Zr2In (I4/mmm)

Zr2In was modelled from Zr2Cd (I4/mmm) by replacing Cd by In.

Method
Structure relaxed by r2SCAN in our DFT code. Relaxed separately: the hybrid HSE06 (our DFT code).

Computing times, on virtual CPUs of a shared AMD EPYC server
Method | k-points | One run
r2SCAN (our DFT code) | 13×13×13 | 37 s on 1 CPU
r2SCAN+SOC (VASP) | 13×13×13 | not given
HSEsol (our DFT code) | 11×11×11 | 22 s on 8 CPUs
HSE06 (our DFT code) | 11×11×11 | 31 s on 8 CPUs
One run is the wall time to compute the 3-atom cell from scratch, at fixed geometry with those k-points, plus any analysis of its bands, orbitals and charges, which differs between methods.

The plasma energy is the unscreened one, from the bands' slopes on the Fermi surface, which was sampled on a fine grid of its own, and not on the k-mesh. It is not the plasmon's energy, which is shifted by transitions between bands. Among metals that have been measured, Drude fits to optical data mostly come within 10% of such values for simple and noble metals. They are up to about 40% lower for transition metals and their compounds, and lower still for strongly correlated ones. The mean over directions is a root mean square. The resistivity is only the part that phonons cause in a perfect, ordered crystal, by the Boltzmann equation with harmonic phonons and no thermal expansion. In tests, half of 74 compounds measured 1.1 to 2 times r2SCAN's value, or 1.2 to 2.1 times PBEsol's, in part from their defects. A quarter measured more, carbides often several times as much, and a few about a third less than was computed. The mean over directions is the inverse of the mean conductivity, and is near a polycrystal's value. HSE06 tends to make a metal's bands too wide and its moments too large, so a GGA is often nearer to measurement.

Structure
The crystal is tetragonal (I4/mmm). Its primitive cell in JSON:
{"lattice_angstrom": [[0.0, -3.1146, 0.0], [-3.1146, 0.0, 0.0], [1.5573, -1.5573, -7.0092]], "species": ["Zr", "Zr", "In"], "fractional": [[0.3335, 0.6665, 0.333], [0.6665, 0.3335, 0.667], [0.0, 0.0, 0.0]]}

Properties
Method | Formation energy (eV/atom) | Volume per atom (Å³) | Resistivity from phonons at 300 K (mean over directions), in μΩ cm | Drude plasma energy (mean over directions), in eV
r2SCAN | −0.290 | 22.66 | 38.1 | 4.66
HSE06 | −0.275 | 22.58 | n/a | n/a

It has no band gap in r2SCAN, and the states at the Fermi level are mainly Zr d. It has none in HSEsol or HSE06 either.

Stability
At 0 K, r2SCAN finds no imaginary vibration in a supercell of 192 atoms.